Relaxed structures: Al8P7As

One point defect at a time was put into Al8P7As: Al vacancy (site 5 of 6); P vacancy (site 2 of 5); As interstitial. The perfect cell has 32 atoms. Its lattice was held, and the atoms relaxed.

Al8P7As (Amm2), relaxed in r2SCAN:
{"group": "Amm2", "cell": {"a": 3.892, "b": 7.783, "c": 22.005}, "sites": [["Al", "2a", 0, 0, 0.1251], ["Al", "2a", 0, 0, 0.3765], ["Al", "2a", 0, 0, 0.6217], ["Al", "2a", 0, 0, 0.8746], ["Al", "4e", 0.5, 0.2443, 0.2516], ["Al", "4e", 0.5, 0.248, 0.9994], ["As", "2b", 0.5, 0, 0.6876], ["P", "2b", 0.5, 0, 0.1874], ["P", "2b", 0.5, 0, 0.4385], ["P", "2b", 0.5, 0, 0.9365], ["P", "4d", 0, 0.2473, 0.0614], ["P", "4d", 0, 0.2476, 0.3136]]}

Al8P7As (Amm2), relaxed in PBEsol:
{"group": "Amm2", "cell": {"a": 3.887, "b": 7.773, "c": 21.971}, "sites": [["Al", "2b", 0.5, 0, 0.1252], ["Al", "2b", 0.5, 0, 0.3767], ["Al", "2b", 0.5, 0, 0.6215], ["Al", "2b", 0.5, 0, 0.8745], ["Al", "4d", 0, 0.244, 0.2516], ["Al", "4d", 0, 0.2478, 0.9994], ["As", "2a", 0, 0, 0.6876], ["P", "2a", 0, 0, 0.1874], ["P", "2a", 0, 0, 0.4386], ["P", "2a", 0, 0, 0.9364], ["P", "4e", 0.5, 0.247, 0.0614], ["P", "4e", 0.5, 0.2474, 0.3136]]}

Al8P7As (Amm2), relaxed in r2SCAN+D3(BJ):
{"group": "Amm2", "cell": {"a": 3.876, "b": 7.751, "c": 21.913}, "sites": [["Al", "2a", 0, 0, 0.1252], ["Al", "2a", 0, 0, 0.3766], ["Al", "2a", 0, 0, 0.6217], ["Al", "2a", 0, 0, 0.8745], ["Al", "4e", 0.5, 0.2443, 0.2516], ["Al", "4e", 0.5, 0.248, 0.9994], ["As", "2b", 0.5, 0, 0.6876], ["P", "2b", 0.5, 0, 0.1874], ["P", "2b", 0.5, 0, 0.4385], ["P", "2b", 0.5, 0, 0.9365], ["P", "4d", 0, 0.2472, 0.0614], ["P", "4d", 0, 0.2476, 0.3136]]}

A neutral Al vacancy (site 5 of 6) in Al8P7As (Amm2), 32-atom cell, relaxed in r2SCAN (doubtful: the cell, or its vacuum, may be too small for this result):
{"group": "Imm2", "cell": {"a": 7.783, "b": 7.784, "c": 22.005}, "sites": [["Al", "2a", 0, 0, 0.1254], ["Al", "2a", 0, 0, 0.3807], ["Al", "2a", 0, 0, 0.867], ["Al", "2b", 0, 0.5, 0.1272], ["Al", "2b", 0, 0.5, 0.379], ["Al", "2b", 0, 0.5, 0.6409], ["Al", "2b", 0, 0.5, 0.8783], ["Al", "8e", 0.2403, 0.237, 0.9988], ["Al", "8e", 0.2475, 0.2436, 0.7493], ["As", "4d", 0, 0.2496, 0.3151], ["P", "4c", 0.2355, 0, 0.9323], ["P", "4c", 0.2405, 0, 0.1915], ["P", "4c", 0.2442, 0, 0.6863], ["P", "4c", 0.2487, 0, 0.4431], ["P", "4d", 0, 0.2495, 0.0644], ["P", "4d", 0, 0.2577, 0.8116], ["P", "4d", 0, 0.3524, 0.5485]]}

A neutral Al vacancy (site 5 of 6) in Al8P7As (Amm2), 32-atom cell, relaxed in PBEsol (doubtful: the cell, or its vacuum, may be too small for this result):
{"group": "Imm2", "cell": {"a": 7.773, "b": 7.773, "c": 21.971}, "sites": [["Al", "2a", 0, 0, 0.1252], ["Al", "2a", 0, 0, 0.3801], ["Al", "2a", 0, 0, 0.8663], ["Al", "2b", 0, 0.5, 0.1288], ["Al", "2b", 0, 0.5, 0.3802], ["Al", "2b", 0, 0.5, 0.6415], ["Al", "2b", 0, 0.5, 0.8787], ["Al", "8e", 0.2398, 0.2375, 0.999], ["Al", "8e", 0.2469, 0.2418, 0.7489], ["As", "4d", 0, 0.2513, 0.3149], ["P", "4c", 0.2342, 0, 0.9326], ["P", "4c", 0.2366, 0, 0.6848], ["P", "4c", 0.2392, 0, 0.1919], ["P", "4c", 0.2483, 0, 0.443], ["P", "4d", 0, 0.2512, 0.0649], ["P", "4d", 0, 0.2589, 0.8116], ["P", "4d", 0, 0.353, 0.5483]]}

A neutral Al vacancy (site 5 of 6) in Al8P7As (Amm2), 32-atom cell, relaxed in r2SCAN+D3(BJ) (doubtful: the cell, or its vacuum, may be too small for this result):
{"group": "Imm2", "cell": {"a": 7.751, "b": 7.751, "c": 21.913}, "sites": [["Al", "2a", 0, 0, 0.1254], ["Al", "2a", 0, 0, 0.3801], ["Al", "2a", 0, 0, 0.8671], ["Al", "2b", 0, 0.5, 0.1275], ["Al", "2b", 0, 0.5, 0.3793], ["Al", "2b", 0, 0.5, 0.6414], ["Al", "2b", 0, 0.5, 0.8785], ["Al", "8e", 0.2406, 0.2375, 0.999], ["Al", "8e", 0.2469, 0.2427, 0.749], ["As", "4d", 0, 0.2506, 0.3147], ["P", "4c", 0.2355, 0, 0.9326], ["P", "4c", 0.24, 0, 0.1917], ["P", "4c", 0.2405, 0, 0.6853], ["P", "4c", 0.2482, 0, 0.443], ["P", "4d", 0, 0.2499, 0.0645], ["P", "4d", 0, 0.2579, 0.8117], ["P", "4d", 0, 0.3518, 0.549]]}

A neutral P vacancy (site 2 of 5) in Al8P7As (Amm2), 32-atom cell, spin-polarized, relaxed in r2SCAN:
{"group": "Imm2", "cell": {"a": 7.783, "b": 7.784, "c": 22.005}, "sites": [["Al", "4c", 0.2367, 0.5, 0.0072], ["Al", "4c", 0.2469, 0, 0.7489], ["Al", "4c", 0.2479, 0, 0.9999], ["Al", "4c", 0.249, 0.5, 0.7461], ["Al", "4d", 0, 0.245, 0.3808], ["Al", "4d", 0, 0.2496, 0.624], ["Al", "4d", 0, 0.2523, 0.8744], ["Al", "4d", 0, 0.2604, 0.1187], ["As", "2a", 0, 0, 0.3124], ["As", "2b", 0, 0.5, 0.3156], ["P", "2a", 0, 0, 0.0621], ["P", "2a", 0, 0, 0.5627], ["P", "2a", 0, 0, 0.8125], ["P", "2b", 0, 0.5, 0.5616], ["P", "2b", 0, 0.5, 0.8097], ["P", "8e", 0.2436, 0.2553, 0.9405], ["P", "8e", 0.247, 0.2536, 0.1845]]}

A neutral P vacancy (site 2 of 5) in Al8P7As (Amm2), 32-atom cell, spin-polarized, relaxed in PBEsol:
{"group": "Imm2", "cell": {"a": 7.773, "b": 7.773, "c": 21.971}, "sites": [["Al", "4c", 0.2325, 0, 0.0086], ["Al", "4c", 0.2474, 0.5, 0.9998], ["Al", "4c", 0.2474, 0.5, 0.749], ["Al", "4c", 0.2497, 0, 0.7453], ["Al", "4d", 0, 0.2358, 0.1174], ["Al", "4d", 0, 0.247, 0.8742], ["Al", "4d", 0, 0.2509, 0.624], ["Al", "4d", 0, 0.2564, 0.3817], ["As", "2a", 0, 0, 0.3165], ["As", "2b", 0, 0.5, 0.3124], ["P", "2a", 0, 0, 0.5614], ["P", "2a", 0, 0, 0.8089], ["P", "2b", 0, 0.5, 0.0623], ["P", "2b", 0, 0.5, 0.5624], ["P", "2b", 0, 0.5, 0.8125], ["P", "8e", 0.2424, 0.2432, 0.941], ["P", "8e", 0.2458, 0.2455, 0.184]]}

A neutral P vacancy (site 2 of 5) in Al8P7As (Amm2), 32-atom cell, spin-polarized, relaxed in r2SCAN+D3(BJ):
{"group": "Imm2", "cell": {"a": 7.751, "b": 7.751, "c": 21.913}, "sites": [["Al", "4c", 0.2346, 0.5, 0.0079], ["Al", "4c", 0.2473, 0, 0.749], ["Al", "4c", 0.2477, 0, 0.9999], ["Al", "4c", 0.2496, 0.5, 0.7457], ["Al", "4d", 0, 0.2443, 0.3812], ["Al", "4d", 0, 0.2494, 0.6241], ["Al", "4d", 0, 0.2527, 0.8743], ["Al", "4d", 0, 0.2623, 0.118], ["As", "2a", 0, 0, 0.3124], ["As", "2b", 0, 0.5, 0.3161], ["P", "2a", 0, 0, 0.0621], ["P", "2a", 0, 0, 0.5626], ["P", "2a", 0, 0, 0.8125], ["P", "2b", 0, 0.5, 0.5615], ["P", "2b", 0, 0.5, 0.8092], ["P", "8e", 0.243, 0.256, 0.9407], ["P", "8e", 0.2463, 0.2541, 0.1843]]}

A neutral As interstitial in Al8P7As (Amm2), 32-atom cell, relaxed in r2SCAN:
33
Lattice="0 7.7832 0 7.7836 0 0 3.8918 -3.8916 -11.0024" pbc="T T T"
P 5.838 2.209 -9.9
P 5.838 -2.066 -9.744
P 9.729 -1.999 -9.689
P 9.729 2.068 -9.681
Al 5.838 0.099 -8.989
Al 9.729 0.028 -8.543
Al 5.838 3.859 -8.179
Al 9.729 3.928 -8.211
P 3.878 3.905 -6.86
P 7.797 3.905 -6.86
As 5.838 0.613 -6.765
As 3.429 -0.033 -6.614
As 8.247 -0.033 -6.614
Al 3.873 2.067 -5.375
Al 7.802 2.067 -5.375
Al 3.838 5.722 -5.359
Al 7.837 5.722 -5.359
P 5.838 5.863 -4.1
P 1.946 2.081 -3.993
P 5.838 2.112 -4.03
P 1.946 5.772 -3.959
Al 1.946 0.051 -2.79
Al 5.838 0.091 -2.85
Al 1.946 3.917 -2.561
Al 5.838 3.987 -2.641
P 3.925 0.067 -1.498
P 7.751 0.067 -1.498
P 3.914 3.942 -1.273
P 7.761 3.942 -1.273
Al 3.915 1.922 -0.06
Al 7.76 1.922 -0.06
Al 3.946 5.975 -0.104
Al 7.73 5.975 -0.104

A neutral As interstitial in Al8P7As (Amm2), 32-atom cell, relaxed in PBEsol:
33
Lattice="0 7.7726 0 7.7734 0 0 3.8867 -3.8863 -10.9853" pbc="T T T"
P 5.83 2.191 -9.827
P 5.83 -2.043 -9.703
P 9.717 -2.035 -9.714
P 9.717 2.101 -9.701
Al 5.83 0.103 -8.846
Al 9.717 0.027 -8.654
Al 5.83 3.881 -8.165
Al 9.717 3.924 -8.191
P 3.879 3.903 -6.854
P 7.781 3.903 -6.854
As 3.35 -0.041 -6.653
As 8.31 -0.041 -6.653
As 5.83 0.501 -6.571
Al 3.888 2.063 -5.385
Al 7.772 2.063 -5.385
Al 3.84 5.724 -5.363
Al 7.82 5.724 -5.363
P 5.83 5.864 -4.086
P 1.943 2.074 -4.021
P 5.83 2.141 -4.002
P 1.943 5.754 -3.968
Al 1.943 0.048 -2.819
Al 5.83 0.104 -2.842
Al 1.943 3.9 -2.564
Al 5.83 4.01 -2.602
P 3.901 0.068 -1.509
P 7.759 0.068 -1.509
P 3.897 3.941 -1.257
P 7.763 3.941 -1.257
Al 3.89 1.914 -0.067
Al 7.77 1.914 -0.067
Al 3.917 5.977 -0.103
Al 7.743 5.977 -0.103

A neutral As interstitial in Al8P7As (Amm2), 32-atom cell, relaxed in r2SCAN+D3(BJ):
33
Lattice="0 7.7509 0 7.7513 0 0 3.8756 -3.8754 -10.9564" pbc="T T T"
P 5.813 2.199 -9.849
P 5.813 -2.054 -9.696
P 9.689 -1.999 -9.654
P 9.689 2.066 -9.646
Al 5.813 0.1 -8.932
Al 9.689 0.028 -8.53
Al 9.689 3.912 -8.174
Al 5.813 3.848 -8.143
P 3.863 3.888 -6.832
P 7.763 3.888 -6.832
As 5.813 0.592 -6.708
As 3.401 -0.036 -6.597
As 8.226 -0.036 -6.597
Al 3.862 2.056 -5.356
Al 7.765 2.056 -5.356
Al 3.823 5.699 -5.338
Al 7.804 5.699 -5.338
P 5.813 5.841 -4.083
P 1.938 2.072 -3.983
P 5.813 2.112 -4.007
P 1.938 5.745 -3.944
Al 1.938 0.051 -2.785
Al 5.813 0.094 -2.838
Al 1.938 3.897 -2.55
Al 5.813 3.978 -2.623
P 3.905 0.068 -1.495
P 7.722 0.068 -1.495
P 3.896 3.927 -1.264
P 7.731 3.927 -1.264
Al 3.896 1.913 -0.06
Al 7.731 1.913 -0.06
Al 3.926 5.953 -0.104
Al 7.701 5.953 -0.104
